Relaxed structures: GaAl3Sb4

One point defect at a time was put into GaAl3Sb4: Sb-on-Ga antisite; Sb vacancy (site 1 of 4); Al-on-Sb antisite (site 4 of 4). The perfect cell has 32 atoms. Its lattice was held, and the atoms relaxed.

A neutral Sb-on-Ga antisite in GaAl3Sb4 (P3m1), 32-atom cell, relaxed in r2SCAN (VASP):
32
Lattice="4.3505 -7.5354 0 -8.7011 0 0 0 0 -14.3409" pbc="T T T"
Al 2.217 -6.308 -14.309
Al -4.305 -2.533 -14.309
Sb -3.137 -5.725 -12.063
Sb 0.039 -2.534 -11.664
Sb 2.129 -6.324 -11.617
Sb -4.335 -2.45 -11.617
Ga -6.486 -3.791 -10.77
Sb -0.469 -7.265 -10.75
Ga -2.141 -3.709 -10.714
Ga -0.034 -0.059 -10.714
Sb -6.465 -3.803 -8.103
Sb -2.09 -3.846 -8.065
Sb -8.591 -0.035 -8.065
Sb -4.201 -0.087 -7.954
Al 2.303 -6.291 -7.155
Al -4.277 -2.617 -7.155
Al 0.071 -2.553 -7.181
Al -2.05 -6.352 -7.14
Sb -2.142 -6.299 -4.465
Sb 2.212 -6.298 -4.48
Sb 0.067 -2.551 -4.509
Sb -4.316 -2.534 -4.48
Al -2.126 -3.767 -3.609
Al -4.315 -0.021 -3.563
Al 0.024 -0.044 -3.609
Al -6.473 -3.798 -3.548
Sb -6.476 -3.796 -0.864
Sb -2.135 -3.752 -0.946
Sb -4.32 -0.018 -0.874
Sb 0.006 -0.043 -0.946
Al -2.183 -6.275 -0.099
Al 0.039 -2.534 -0.012

A neutral Sb-on-Ga antisite in GaAl3Sb4 (P3m1), 32-atom cell, relaxed in PBEsol (VASP):
32
Lattice="4.3404 -7.5179 0 -8.6809 0 0 0 0 -14.2915" pbc="T T T"
Al 2.244 -6.293 -14.231
Al -4.279 -2.556 -14.231
Sb -3.235 -5.65 -12.072
Sb 0.044 -2.532 -11.622
Sb 2.094 -6.328 -11.547
Sb -4.324 -2.408 -11.547
Sb -0.556 -7.197 -10.741
Ga -6.462 -3.787 -10.746
Ga -2.128 -3.714 -10.673
Ga -0.018 -0.059 -10.673
Sb -6.456 -3.791 -8.087
Sb -2.082 -3.848 -8.033
Sb -4.19 -0.087 -7.97
Sb -8.56 -0.032 -8.033
Al 0.07 -2.546 -7.157
Al -2.028 -6.347 -7.106
Al 2.297 -6.274 -7.147
Al -4.269 -2.612 -7.147
Sb 2.196 -6.287 -4.474
Sb -4.309 -2.517 -4.474
Sb 0.072 -2.548 -4.49
Sb -2.143 -6.281 -4.438
Al -2.125 -3.75 -3.599
Al 0.015 -0.044 -3.599
Al -6.451 -3.794 -3.537
Al -4.312 -0.017 -3.538
Sb -6.448 -3.795 -0.855
Sb -2.118 -3.76 -0.937
Sb -8.654 -0.044 -0.937
Sb -4.267 -0.043 -0.853
Al -2.135 -6.286 -0.095
Al 0.048 -2.534 -0.014

A neutral Sb vacancy (site 1 of 4) in GaAl3Sb4 (P3m1), 32-atom cell, spin-polarized, relaxed in r2SCAN (VASP):
{"group": "P3m1", "cell": {"a": 8.701, "c": 14.341}, "sites": [["Al", "1a", 0, 0, 0.0016], ["Al", "1a", 0, 0, 0.4984], ["Al", "1c", "2/3", "1/3", 0.2516], ["Al", "3d", 0.011, 0.5055, 0.5054], ["Al", "3d", 0.1676, 0.3353, 0.25], ["Al", "3d", 0.5019, 0.0037, 0.9954], ["Ga", "1c", "2/3", "1/3", 0.6999], ["Ga", "3d", 0.1691, 0.3383, 0.7579], ["Sb", "1a", 0, 0, 0.3114], ["Sb", "1a", 0, 0, 0.8147], ["Sb", "1c", "2/3", "1/3", 0.0647], ["Sb", "3d", 0.1636, 0.3271, 0.5703], ["Sb", "3d", 0.1681, 0.3363, 0.0615], ["Sb", "3d", 0.5004, 0.0008, 0.3177], ["Sb", "3d", 0.5086, 0.0173, 0.8063]]}

A neutral Sb vacancy (site 1 of 4) in GaAl3Sb4 (P3m1), 32-atom cell, spin-polarized, relaxed in PBEsol (VASP):
{"group": "P3m1", "cell": {"a": 8.681, "c": 14.291}, "sites": [["Al", "1a", 0, 0, 0.0033], ["Al", "1a", 0, 0, 0.4978], ["Al", "1c", "2/3", "1/3", 0.2519], ["Al", "3d", 0.0003, 0.5001, 0.5094], ["Al", "3d", 0.1685, 0.3371, 0.251], ["Al", "3d", 0.5024, 0.0048, 0.9939], ["Ga", "1c", "2/3", "1/3", 0.6946], ["Ga", "3d", 0.1683, 0.3367, 0.7572], ["Sb", "1a", 0, 0, 0.3102], ["Sb", "1a", 0, 0, 0.8157], ["Sb", "1c", "2/3", "1/3", 0.0645], ["Sb", "3d", 0.1636, 0.3272, 0.57], ["Sb", "3d", 0.169, 0.3379, 0.0612], ["Sb", "3d", 0.501, 0.0019, 0.3199], ["Sb", "3d", 0.5096, 0.0192, 0.8034]]}

A neutral Al-on-Sb antisite (site 4 of 4) in GaAl3Sb4 (P3m1), 32-atom cell, relaxed in r2SCAN (VASP):
{"group": "P3m1", "cell": {"a": 8.701, "c": 14.341}, "sites": [["Al", "1a", 0, 0, 0.3197], ["Al", "1a", 0, 0, 0.4963], ["Al", "1a", 0, 0, 0.9982], ["Al", "1c", "2/3", "1/3", 0.2519], ["Al", "3d", 0.0018, 0.5009, 0.5012], ["Al", "3d", 0.162, 0.3241, 0.2477], ["Al", "3d", 0.5008, 0.0017, 0.9989], ["Ga", "1c", "2/3", "1/3", 0.7479], ["Ga", "3d", 0.1673, 0.3347, 0.7494], ["Sb", "1a", 0, 0, 0.8113], ["Sb", "1c", "2/3", "1/3", 0.0643], ["Sb", "1c", "2/3", "1/3", 0.5623], ["Sb", "3d", 0.0018, 0.5009, 0.3135], ["Sb", "3d", 0.1659, 0.3318, 0.5646], ["Sb", "3d", 0.1674, 0.3347, 0.0616], ["Sb", "3d", 0.5006, 0.0013, 0.8122]]}

A neutral Al-on-Sb antisite (site 4 of 4) in GaAl3Sb4 (P3m1), 32-atom cell, relaxed in PBEsol (VASP):
{"group": "P3m1", "cell": {"a": 8.681, "c": 14.291}, "sites": [["Al", "1a", 0, 0, 0.3198], ["Al", "1a", 0, 0, 0.4967], ["Al", "1a", 0, 0, 0.9981], ["Al", "1c", "2/3", "1/3", 0.2528], ["Al", "3d", 0.0022, 0.5011, 0.501], ["Al", "3d", 0.1613, 0.3227, 0.2477], ["Al", "3d", 0.5011, 0.0022, 0.9988], ["Ga", "1c", "2/3", "1/3", 0.7472], ["Ga", "3d", 0.1675, 0.3349, 0.7499], ["Sb", "1a", 0, 0, 0.811], ["Sb", "1c", "2/3", "1/3", 0.065], ["Sb", "1c", "2/3", "1/3", 0.5617], ["Sb", "3d", 0.0029, 0.5015, 0.3132], ["Sb", "3d", 0.1658, 0.3316, 0.565], ["Sb", "3d", 0.1675, 0.335, 0.0614], ["Sb", "3d", 0.5009, 0.0018, 0.8119]]}
